Orthorhombic Ta2TiSi6 from first principles

This crystal was derived from Ta2VSi6 (C222; itself made from TaSi2 by substitution) by replacing V by Ti.

The geometry is from PBEsol (VASP, 500 eV cutoff) under symmetry constraints. Values from the machine-learned potential MACE-MPA-0 and PBE (GPAW) follow a separate relaxation.

Computing times, on virtual CPUs of a shared server
Method | k-points | One run
PBEsol (VASP) | 8×8×5 | not given
PBE (GPAW) | 8×8×5 | 2.5 min on 4 CPUs
LAK (VASP) | 8×8×5 | not given
MACE-MPA-0 | n/a | 1.1 s on 1 CPU
One run is the wall time to compute the 9-atom cell from scratch, at fixed geometry with those k-points, plus any analysis of its bands, orbitals and charges, which differs between methods.

The density of states is a broadened average over interpolated bands, and can be 20% or more from the value at the Fermi level itself.

The crystal is orthorhombic (C222). Its primitive cell in JSON:
{"lattice_angstrom": [[2.3643, -4.1098, 0.0], [2.3643, 4.1098, 0.0], [0.0, 0.0, 6.5539]], "species": ["Si", "Si", "Si", "Si", "Si", "Si", "Ti", "Ta", "Ta"], "fractional": [[0.3248, 0.1652, 0.8303], [0.1652, 0.3248, 0.1697], [0.1572, 0.8428, 0.5], [0.6752, 0.8348, 0.8303], [0.8348, 0.6752, 0.1697], [0.8428, 0.1572, 0.5], [0.5, 0.5, 0.5], [0.5, 0.0, 0.1658], [0.0, 0.5, 0.8342]]}

Method | Formation energy (eV/atom) | Volume per atom (Å³) | Bulk modulus (GPa) | Density of states at E_F (states/eV per atom)
PBEsol | −0.625 | 14.15 | n/a | 0.23
MACE-MPA-0 | −0.507 | 14.34 | 222 | n/a
PBE | n/a | 14.54 | n/a | 0.24

It has no band gap in PBEsol, and the states at the Fermi level are mainly Ta d and Ti d.

At 0 K, MACE-MPA-0 finds no imaginary vibration in a supercell of 72 atoms.